Magnetic moments of La2Mn2SiO7 (P21212)

The starting structure is that of Be2La2GeO7 (P-421m), with Be replaced by Mn, and Ge replaced by Si.

Method
VASP relaxed the atoms and the lattice in PBE+U, with PBE PAW potentials (O, Si, Mn_pv, La), a 520 eV cutoff, Gaussian smearing of 0.05 eV, U = 3.9 eV on Mn d and 3×3×4 k-points along the computed cell's own vectors. r2SCAN was run once at that geometry, with no U, from the same starting spins. The spins are collinear and spin–orbit coupling is left out, so no moment has an orbital part. An atom's moment is the part within a sphere round it, so the atoms' moments needn't add up to the cell's. In a test, such moments on V to Ni lay typically 0.2 to 0.4 μB from measured ordered moments. In a test, a search of spin orders like the one below ended with antiparallel spins for three in four known antiferromagnets, and with parallel ones for seven in eight ferromagnets.

Computing times, on virtual CPUs of a shared Intel Xeon server
Method | k-points | Work | Runs | Total CPU time
PBE+U (VASP) | 3×3×4 | 1 cell of 24 atoms, relaxed | 7 | 2.8 h
r2SCAN (VASP) | 3×3×4 | 1 cell of 24 atoms, fixed geometry | 1 | 91 min
A total includes any relaxation, mostly from another method's geometry, and further runs for band edges, spin states, other properties or references, whose cells and meshes can differ.

The relaxed crystal lies within 0.1 Å of the higher symmetry P-421m. In a test of crystals so near a higher symmetry, about one in twenty had stopped over 1 meV per atom short of its minimum. The PBE+U formation energy is against the pure elements, each relaxed by the same method but with no U on Mn. It includes the fitted corrections of Wang et al. (2021) that the Materials Project uses: −0.687 eV for each O and −1.668 eV for each Mn. In a test on known compounds, such values lay typically 0.05 eV per atom from measured enthalpies, and over 0.18 in one case of ten. It doesn't show whether the crystal is stable against other compounds.

Structure
The crystal is orthorhombic (P21212). Its 24-atom cell in fractional coordinates:
a, b, c = 7.956, 7.96, 5.603 Å; α, β, γ = 90°, 90°, 90°
O 0.8905 0.8733 0.8265
O 0.127 0.8909 0.1758
O 0.6095 0.3733 0.1735
O 0.3905 0.6267 0.1735
O 0.373 0.3909 0.8242
O 0.627 0.6091 0.8242
O 0 0.5 0.7757
O 0.5 0 0.2243
O 0.1401 0.3596 0.3545
O 0.6401 0.1404 0.6455
O 0.3599 0.8596 0.6455
O 0.8599 0.6404 0.3545
O 0.1095 0.1267 0.8265
O 0.873 0.1091 0.1758
Si 0.5 0.5 0.9989
Si 0 0 0.0011
Mn 0.3596 0.8599 0.0047
Mn 0.8596 0.6401 0.9953
Mn 0.6404 0.1401 0.0047
Mn 0.1404 0.3599 0.9953
La 0.6594 0.8414 0.5221
La 0.1594 0.6586 0.4779
La 0.8406 0.3414 0.4779
La 0.3406 0.1586 0.5221

Spin moments in μB, in the same order of atoms:
PBE+U: 0.02 0.04 −0.02 0.02 −0.04 0.04 0.00 0.00 −0.01 −0.01 0.01 0.01 −0.02 −0.04 0.00 0.00 4.50 4.50 −4.50 −4.50 0.01 0.01 −0.01 −0.01
r2SCAN: 0.04 0.06 −0.04 0.04 −0.06 0.06 0.00 0.00 −0.03 −0.03 0.03 0.03 −0.04 −0.06 0.00 0.00 4.36 4.36 −4.36 −4.36 0.01 0.01 −0.01 −0.01

Results
Net spin moment of the 24-atom cell: PBE+U gives 0.00 μB, r2SCAN gives 0.00 μB
Formation energy: PBE+U gives −3.114 eV/atom
Volume: PBE+U gives 14.79 Å³ per atom

In PBE+U the state given has antiparallel spins that cancel, and a gap at the computed k-points. Its spins started with sizes of 5 μB on Mn. The crystal was first relaxed from a start with parallel spins, and two other patterns of signs were then tried at that geometry. The lower lay 39 meV per atom of Mn below the first state, so it was relaxed in its turn and is the one given. The first had parallel spins, with a net moment of 20.00 μB for this cell. An order that wasn't tried may lie lower. The relaxation kept the symmetry of the atoms and their starting spins. Any distortions of under 0.02 Å were then averaged out. The crystal started in the space group P-421m and ended in P21212. That change may belong to this one state at 0 K, and need not be seen in a sample.